Relaxed structures: CaMg4Nd

In CaMg4Nd, every Nd atom was replaced by Sc or Dy. Each began in the structure of CaMg4Nd, and the atoms and the lattice relaxed within its symmetry.

CaMg4Nd (R3m), spin-polarized, relaxed in PBEsol (VASP):
{"group": "R3m", "cell": {"a": 6.133, "c": 15.021}, "sites": [["Ca", "3a", 0, 0, 0.5], ["Mg", "3a", 0, 0, 0.1246], ["Mg", "9b", 0.0009, 0.5005, 0.6251], ["Nd", "3a", 0, 0, 0.75]]}

CaMg4Sc (R3m), relaxed in PBEsol (VASP):
{"group": "R3m", "cell": {"a": 5.967, "c": 14.634}, "sites": [["Ca", "3a", 0, 0, 0.5], ["Mg", "3a", 0, 0, 0.1242], ["Mg", "9b", 0.0022, 0.5011, 0.6253], ["Sc", "3a", 0, 0, 0.75]]}

CaMg4Sc (R3m), held on the lattice of CaMg4Nd, relaxed in PBEsol (VASP):
{"group": "R3m", "cell": {"a": 6.135, "c": 15.024}, "sites": [["Ca", "3a", 0, 0, 0.5], ["Mg", "3a", 0, 0, 0.1241], ["Mg", "9b", 0.0024, 0.5012, 0.6253], ["Sc", "3a", 0, 0, 0.7501]]}
